Relaxed structures: Sb4STe5

One point defect at a time was put into a sheet of Sb4STe5: Sb vacancy (next to 2 S and 4 Te); Sb-on-Te antisite (site 2 of 3). The perfect cell has 40 atoms. Its lattice was held, and the atoms relaxed.

A sheet of Sb4STe5, relaxed in PBEsol:
40
Lattice="8.3407 7.2134 0 -8.3407 7.2134 0 0 0 20.4312" pbc="T T F"
Te 0 2.413 6.537
Te -4.17 9.626 6.537
Te 0 9.626 6.537
Te 4.17 9.626 6.537
Te -6.256 5.959 6.785
Te -2.085 5.959 6.785
Te 2.085 5.959 6.785
Te 6.256 5.959 6.785
Sb -6.256 8.478 8.3
Sb -2.085 8.478 8.3
Sb 2.085 8.478 8.3
Sb 6.256 8.478 8.3
Sb -4.17 4.687 8.481
Sb 0 4.687 8.481
Sb 4.17 4.687 8.481
Sb 0 11.901 8.481
Te 0 0 10.216
S -2.085 3.607 10.216
S 2.085 3.607 10.216
Te -4.17 7.213 10.216
Te 0 7.213 10.216
Te 4.17 7.213 10.216
S -2.085 10.82 10.216
S 2.085 10.82 10.216
Sb 0 2.526 11.95
Sb -4.17 9.739 11.95
Sb 0 9.739 11.95
Sb 4.17 9.739 11.95
Sb -6.256 5.949 12.131
Sb -2.085 5.949 12.131
Sb 2.085 5.949 12.131
Sb 6.256 5.949 12.131
Te -6.256 8.468 13.647
Te -2.085 8.468 13.647
Te 2.085 8.468 13.647
Te 6.256 8.468 13.647
Te -4.17 4.801 13.894
Te 0 4.801 13.894
Te 4.17 4.801 13.894
Te 0 12.014 13.894

A neutral Sb vacancy (next to 2 S and 4 Te) in a sheet of Sb4STe5, 40-atom cell, relaxed in PBEsol:
39
Lattice="8.3407 7.2134 0 -8.3407 7.2134 0 0 0 20.4312" pbc="T T F"
Te 0 9.658 6.539
Te 0 2.437 6.619
Te -4.21 9.669 6.576
Te 4.21 9.669 6.576
Te -6.297 5.966 6.86
Te -2.089 5.954 6.852
Te 2.089 5.954 6.852
Te 6.297 5.966 6.86
Sb -6.255 8.49 8.297
Sb -2.042 8.528 8.277
Sb 2.042 8.528 8.277
Sb 6.255 8.49 8.297
Sb -4.165 4.702 8.567
Sb 4.165 4.702 8.567
Sb 0 4.763 8.561
Sb 0 12.004 8.66
Te 0 7.306 10.204
Te 0 0.038 10.272
S -2.184 3.675 10.277
S 2.184 3.675 10.277
Te -4.109 7.214 10.317
Te 4.109 7.214 10.317
S -2.109 10.861 10.29
S 2.109 10.861 10.29
Sb -4.13 9.837 11.996
Sb 4.13 9.837 11.996
Te 0 2.871 12.135
Sb -2.107 5.983 12.083
Sb 2.107 5.983 12.083
Sb 0 9.786 12.069
Sb -6.295 6.057 12.176
Sb 6.295 6.057 12.176
Te -6.301 8.639 13.645
Te 6.301 8.639 13.645
Te -2.08 8.468 13.688
Te 2.08 8.468 13.688
Te -4.144 4.893 13.896
Te 4.144 4.893 13.896
Te 0 12.067 13.957

A neutral Sb-on-Te antisite (site 2 of 3) in a sheet of Sb4STe5, 40-atom cell, relaxed in PBEsol:
40
Lattice="8.3407 7.2134 0 -8.3407 7.2134 0 0 0 20.4312" pbc="T T F"
Te 0 9.609 6.535
Te 0 2.423 6.564
Te -4.203 9.633 6.551
Te 4.203 9.633 6.551
Te -6.259 5.961 6.774
Te -2.084 5.975 6.782
Te 2.084 5.975 6.782
Te 6.259 5.961 6.774
Sb -6.253 8.468 8.337
Sb -2.084 8.486 8.309
Sb 2.084 8.486 8.309
Sb 6.253 8.468 8.337
Sb -4.143 4.693 8.467
Sb 0 4.673 8.491
Sb 4.143 4.693 8.467
Sb 0 11.933 8.456
S -2.083 3.594 10.156
S 2.083 3.594 10.156
Te -4.183 7.222 10.203
Te 0 7.215 10.206
Te 4.183 7.222 10.203
S -2.089 10.807 10.229
S 2.089 10.807 10.229
Te 0 14.399 10.208
Sb -4.16 9.731 11.917
Sb 0 9.745 11.918
Sb 4.16 9.731 11.917
Sb 0 2.576 11.992
Sb -6.253 5.951 12.132
Sb 6.253 5.951 12.132
Sb -2.032 5.937 12.208
Sb 2.032 5.937 12.208
Te -6.268 8.479 13.634
Te -2.089 8.474 13.642
Te 2.089 8.474 13.642
Te 6.268 8.479 13.634
Te -4.16 4.791 13.885
Sb 0 4.766 13.92
Te 4.16 4.791 13.885
Te 0 12.006 13.885
